Relaxed structures: SrTiO3

In SrTiO3, one Ti atom in 8 was replaced by Co, Zn or Pt. All runs used one cell of 40 atoms, in which the atoms and the lattice relaxed.

Co substituting for Ti in SrTiO3 (I4/mcm), 1 in 8, spin-polarized, relaxed in r2SCAN:
{"group": "I4/m", "cell": {"a": 7.796, "c": 15.631}, "sites": [["Co", "2a", 0, 0, 0], ["O", "4e", 0, 0, 0.1242], ["O", "4e", 0, 0, 0.3748], ["O", "8g", 0, 0.5, 0.1251], ["O", "8h", 0.0149, 0.7495, 0], ["O", "8h", 0.0152, 0.7502, 0.5], ["O", "16i", 0.0187, 0.2499, 0.2496], ["Sr", "16i", 0.2478, 0.7521, 0.1241], ["Ti", "2b", 0, 0, 0.5], ["Ti", "4c", 0, 0.5, 0], ["Ti", "4d", 0, 0.5, 0.25], ["Ti", "4e", 0, 0, 0.2509]]}

Co substituting for Ti in SrTiO3 (I4/mcm), 1 in 8, spin-polarized, relaxed in PBEsol (doubtful):
{"group": "I4/m", "cell": {"a": 7.731, "c": 15.51}, "sites": [["Co", "2a", 0, 0, 0], ["O", "4e", 0, 0, 0.1199], ["O", "4e", 0, 0, 0.3738], ["O", "8g", 0, 0.5, 0.1249], ["O", "8h", 0.0103, 0.7504, 0.5], ["O", "8h", 0.0104, 0.7539, 0], ["O", "16i", 0.0258, 0.2496, 0.2486], ["Sr", "16i", 0.2463, 0.7529, 0.1228], ["Ti", "2b", 0, 0, 0.5], ["Ti", "4c", 0, 0.5, 0], ["Ti", "4d", 0, 0.5, 0.25], ["Ti", "4e", 0, 0, 0.2506]]}

Co substituting for Ti in SrTiO3 (I4/mcm), 1 in 8, spin-polarized, relaxed in r2SCAN+rVV10:
{"group": "I4/m", "cell": {"a": 7.772, "c": 15.595}, "sites": [["Co", "2a", 0, 0, 0], ["O", "4e", 0, 0, 0.1245], ["O", "4e", 0, 0, 0.3749], ["O", "8g", 0, 0.5, 0.125], ["O", "8h", 0.0158, 0.7499, 0], ["O", "8h", 0.0161, 0.7501, 0.5], ["O", "16i", 0.0197, 0.25, 0.2497], ["Sr", "16i", 0.248, 0.752, 0.1242], ["Ti", "2b", 0, 0, 0.5], ["Ti", "4c", 0, 0.5, 0], ["Ti", "4d", 0, 0.5, 0.25], ["Ti", "4e", 0, 0, 0.2506]]}

Zn substituting for Ti in SrTiO3 (I4/mcm), 1 in 8, spin-polarized, relaxed in r2SCAN:
{"group": "I4/m", "cell": {"a": 7.821, "c": 15.666}, "sites": [["O", "4e", 0, 0, 0.1291], ["O", "4e", 0, 0, 0.3758], ["O", "8g", 0, 0.5, 0.1256], ["O", "8h", 0.0093, 0.7508, 0.5], ["O", "8h", 0.0095, 0.7436, 0], ["O", "16i", 0.0133, 0.2506, 0.2515], ["Sr", "16i", 0.2472, 0.2476, 0.1235], ["Ti", "2b", 0, 0, 0.5], ["Ti", "4c", 0, 0.5, 0], ["Ti", "4d", 0, 0.5, 0.25], ["Ti", "4e", 0, 0, 0.2497], ["Zn", "2a", 0, 0, 0]]}

Zn substituting for Ti in SrTiO3 (I4/mcm), 1 in 8, spin-polarized, relaxed in PBEsol (doubtful):
{"group": "I4/m", "cell": {"a": 7.767, "c": 15.712}, "sites": [["O", "4e", 0, 0, 0.1323], ["O", "4e", 0, 0, 0.3772], ["O", "8g", 0, 0.5, 0.1253], ["O", "8h", 0.0182, 0.7501, 0.5], ["O", "8h", 0.0193, 0.7447, 0], ["O", "16i", 0.0241, 0.2512, 0.2531], ["Sr", "16i", 0.2467, 0.2483, 0.1238], ["Ti", "2b", 0, 0, 0.5], ["Ti", "4c", 0, 0.5, 0], ["Ti", "4d", 0, 0.5, 0.25], ["Ti", "4e", 0, 0, 0.2494], ["Zn", "2a", 0, 0, 0]]}

Zn substituting for Ti in SrTiO3 (I4/mcm), 1 in 8, spin-polarized, relaxed in r2SCAN+rVV10:
{"group": "I4/m", "cell": {"a": 7.8, "c": 15.619}, "sites": [["O", "4e", 0, 0, 0.1288], ["O", "4e", 0, 0, 0.3757], ["O", "8g", 0, 0.5, 0.1255], ["O", "8h", 0.008, 0.7508, 0.5], ["O", "8h", 0.0083, 0.7439, 0], ["O", "16i", 0.0125, 0.2506, 0.2514], ["Sr", "16i", 0.2472, 0.2476, 0.1235], ["Ti", "2b", 0, 0, 0.5], ["Ti", "4c", 0, 0.5, 0], ["Ti", "4d", 0, 0.5, 0.25], ["Ti", "4e", 0, 0, 0.2496], ["Zn", "2a", 0, 0, 0]]}

Pt substituting for Ti in SrTiO3 (I4/mcm), 1 in 8, relaxed in r2SCAN:
{"group": "I4/m", "cell": {"a": 7.807, "c": 15.688}, "sites": [["O", "4e", 0, 0, 0.1268], ["O", "4e", 0, 0, 0.3748], ["O", "8g", 0, 0.5, 0.1252], ["O", "8h", 0.0233, 0.7505, 0.5], ["O", "8h", 0.0267, 0.7463, 0], ["O", "16i", 0.0172, 0.2501, 0.251], ["Pt", "2a", 0, 0, 0], ["Sr", "16i", 0.2489, 0.7503, 0.3743], ["Ti", "2b", 0, 0, 0.5], ["Ti", "4c", 0, 0.5, 0], ["Ti", "4d", 0, 0.5, 0.25], ["Ti", "4e", 0, 0, 0.2505]]}

Pt substituting for Ti in SrTiO3 (I4/mcm), 1 in 8, relaxed in PBEsol:
{"group": "I4/m", "cell": {"a": 7.766, "c": 15.639}, "sites": [["O", "4e", 0, 0, 0.1266], ["O", "4e", 0, 0, 0.3747], ["O", "8g", 0, 0.5, 0.1252], ["O", "8h", 0.0276, 0.7504, 0.5], ["O", "8h", 0.0319, 0.7465, 0], ["O", "16i", 0.0231, 0.2501, 0.2511], ["Pt", "2a", 0, 0, 0], ["Sr", "16i", 0.2482, 0.7507, 0.3741], ["Ti", "2b", 0, 0, 0.5], ["Ti", "4c", 0, 0.5, 0], ["Ti", "4d", 0, 0.5, 0.25], ["Ti", "4e", 0, 0, 0.25]]}

Pt substituting for Ti in SrTiO3 (I4/mcm), 1 in 8, relaxed in r2SCAN+rVV10:
{"group": "I4/m", "cell": {"a": 7.785, "c": 15.649}, "sites": [["O", "4e", 0, 0, 0.1268], ["O", "4e", 0, 0, 0.3748], ["O", "8g", 0, 0.5, 0.1252], ["O", "8h", 0.0238, 0.7504, 0.5], ["O", "8h", 0.0272, 0.7463, 0], ["O", "16i", 0.0178, 0.2501, 0.251], ["Pt", "2a", 0, 0, 0], ["Sr", "16i", 0.2489, 0.7502, 0.3743], ["Ti", "2b", 0, 0, 0.5], ["Ti", "4c", 0, 0.5, 0], ["Ti", "4d", 0, 0.5, 0.25], ["Ti", "4e", 0, 0, 0.2505]]}
